Relaxed structures: ScIn2AlO6

One point defect at a time was put into ScIn2AlO6: Al vacancy; In-on-Al antisite; Al-on-Sc antisite. The perfect cell has 40 atoms. Its lattice was held, and the atoms relaxed.

ScIn2AlO6 (R3), relaxed in PBEsol (Quantum ESPRESSO):
{"group": "R3", "cell": {"a": 5.265, "c": 13.96}, "sites": [["Al", "3a", 0, 0, 0.6511], ["In", "3a", 0, 0, 0.3607], ["In", "3a", 0, 0, 0.866], ["O", "9b", 0.0008, 0.3801, 0.9159], ["O", "9b", 0.027, 0.7274, 0.7429], ["Sc", "3a", 0, 0, 0.1455]]}

A neutral Al vacancy in ScIn2AlO6 (R3), 40-atom cell, spin-polarized, relaxed in PBEsol (Quantum ESPRESSO):
{"group": "R3", "cell": {"a": 10.53, "c": 13.96}, "sites": [["Al", "9b", 0.1665, 0.3335, 0.683], ["In", "3a", 0, 0, 0.1424], ["In", "3a", 0, 0, 0.6421], ["In", "9b", 0.1674, 0.8297, 0.9735], ["In", "9b", 0.1677, 0.3389, 0.4689], ["O", "9b", 0.0014, 0.3128, 0.0825], ["O", "9b", 0.0052, 0.1586, 0.2411], ["O", "9b", 0.0129, 0.647, 0.2598], ["O", "9b", 0.0176, 0.1957, 0.5908], ["O", "9b", 0.0269, 0.8606, 0.7532], ["O", "9b", 0.1437, 0.6676, 0.7516], ["O", "9b", 0.1689, 0.6881, 0.0845], ["O", "9b", 0.1785, 0.483, 0.592], ["Sc", "3a", 0, 0, 0.8581], ["Sc", "9b", 0.1663, 0.8271, 0.1885]]}

A neutral In-on-Al antisite in ScIn2AlO6 (R3), 40-atom cell, relaxed in PBEsol (Quantum ESPRESSO):
{"group": "R3", "cell": {"a": 10.53, "c": 13.96}, "sites": [["Al", "9b", 0.0011, 0.4997, 0.3498], ["In", "3a", 0, 0, 0.1312], ["In", "3a", 0, 0, 0.3529], ["In", "3a", 0, 0, 0.6398], ["In", "9b", 0.0074, 0.5059, 0.6394], ["In", "9b", 0.1687, 0.3401, 0.4698], ["O", "9b", 0.0018, 0.1525, 0.2478], ["O", "9b", 0.0025, 0.3138, 0.0817], ["O", "9b", 0.0151, 0.6495, 0.2592], ["O", "9b", 0.0165, 0.1959, 0.5898], ["O", "9b", 0.027, 0.8606, 0.7523], ["O", "9b", 0.1458, 0.6686, 0.7505], ["O", "9b", 0.1706, 0.6891, 0.0868], ["O", "9b", 0.1828, 0.033, 0.9246], ["Sc", "3a", 0, 0, 0.8541], ["Sc", "9b", 0.001, 0.5015, 0.8555]]}

A neutral Al-on-Sc antisite in ScIn2AlO6 (R3), 40-atom cell, relaxed in PBEsol (Quantum ESPRESSO):
{"group": "R3", "cell": {"a": 10.53, "c": 13.96}, "sites": [["Al", "3a", 0, 0, 0.3493], ["Al", "3a", 0, 0, 0.8524], ["Al", "9b", 0.0012, 0.5016, 0.3502], ["In", "3a", 0, 0, 0.1341], ["In", "3a", 0, 0, 0.6404], ["In", "9b", 0.0044, 0.502, 0.6372], ["In", "9b", 0.1676, 0.3373, 0.468], ["O", "9b", 0.0012, 0.3088, 0.0821], ["O", "9b", 0.0114, 0.1497, 0.2565], ["O", "9b", 0.0161, 0.6991, 0.5931], ["O", "9b", 0.018, 0.1998, 0.5912], ["O", "9b", 0.024, 0.8638, 0.7552], ["O", "9b", 0.1432, 0.6675, 0.7514], ["O", "9b", 0.1674, 0.1461, 0.4177], ["O", "9b", 0.171, 0.0277, 0.918], ["Sc", "9b", 0.1663, 0.8324, 0.1873]]}
